Relaxed structures: Ni6GeSi5

Biaxial strain was applied to Ni6GeSi5 in the (001) plane. Positive strain is tensile. Indices refer to the conventional cell of the ordered crystal (Pmm2). On the tetragonal axes of the simpler crystal in which Si and Ge aren't told apart, (001) is of the type {001}. The atoms and the rest of the lattice relaxed, so that the only stress is the imposed one.

Ni6GeSi5 (Pmm2), -1.2% biaxial strain in the (001) plane, relaxed in PBEsol (VASP):
{"group": "Pmm2", "cell": {"a": 2.986, "b": 3.226, "c": 14.187}, "sites": [["Ge", "1d", 0.5, 0.5, 0.0531], ["Ni", "1a", 0, 0, 0.1184], ["Ni", "1a", 0, 0, 0.4487], ["Ni", "1a", 0, 0, 0.7783], ["Ni", "1d", 0.5, 0.5, 0.2238], ["Ni", "1d", 0.5, 0.5, 0.552], ["Ni", "1d", 0.5, 0.5, 0.8816], ["Si", "1a", 0, 0, 0.2829], ["Si", "1a", 0, 0, 0.6133], ["Si", "1a", 0, 0, 0.9431], ["Si", "1d", 0.5, 0.5, 0.3875], ["Si", "1d", 0.5, 0.5, 0.7173]]}

Ni6GeSi5 (Pmm2), -2.4% biaxial strain in the (001) plane, relaxed in PBEsol (VASP):
{"group": "Pmm2", "cell": {"a": 2.95, "b": 3.187, "c": 14.333}, "sites": [["Ge", "1d", 0.5, 0.5, 0.053], ["Ni", "1a", 0, 0, 0.1191], ["Ni", "1a", 0, 0, 0.4487], ["Ni", "1a", 0, 0, 0.7779], ["Ni", "1d", 0.5, 0.5, 0.2243], ["Ni", "1d", 0.5, 0.5, 0.5521], ["Ni", "1d", 0.5, 0.5, 0.8813], ["Si", "1a", 0, 0, 0.2833], ["Si", "1a", 0, 0, 0.6132], ["Si", "1a", 0, 0, 0.9426], ["Si", "1d", 0.5, 0.5, 0.3876], ["Si", "1d", 0.5, 0.5, 0.717]]}

Ni6GeSi5 (Pmm2), -3.6% biaxial strain in the (001) plane, relaxed in PBEsol (VASP):
{"group": "Pmm2", "cell": {"a": 2.913, "b": 3.148, "c": 14.494}, "sites": [["Ge", "1d", 0.5, 0.5, 0.0528], ["Ni", "1a", 0, 0, 0.1199], ["Ni", "1a", 0, 0, 0.4488], ["Ni", "1a", 0, 0, 0.7775], ["Ni", "1d", 0.5, 0.5, 0.2248], ["Ni", "1d", 0.5, 0.5, 0.5521], ["Ni", "1d", 0.5, 0.5, 0.8809], ["Si", "1a", 0, 0, 0.2838], ["Si", "1a", 0, 0, 0.6132], ["Si", "1a", 0, 0, 0.942], ["Si", "1d", 0.5, 0.5, 0.3877], ["Si", "1d", 0.5, 0.5, 0.7165]]}

Ni6GeSi5 (Pmm2), -3.6% biaxial strain in the (001) plane, other dimensions held, relaxed in PBEsol (VASP):
{"group": "Pmm2", "cell": {"a": 2.913, "b": 3.148, "c": 14.083}, "sites": [["Ge", "1d", 0.5, 0.5, 0.0523], ["Ni", "1a", 0, 0, 0.1192], ["Ni", "1a", 0, 0, 0.4492], ["Ni", "1a", 0, 0, 0.7789], ["Ni", "1d", 0.5, 0.5, 0.2231], ["Ni", "1d", 0.5, 0.5, 0.5515], ["Ni", "1d", 0.5, 0.5, 0.8811], ["Si", "1a", 0, 0, 0.2835], ["Si", "1a", 0, 0, 0.6138], ["Si", "1a", 0, 0, 0.9436], ["Si", "1d", 0.5, 0.5, 0.3869], ["Si", "1d", 0.5, 0.5, 0.7167]]}
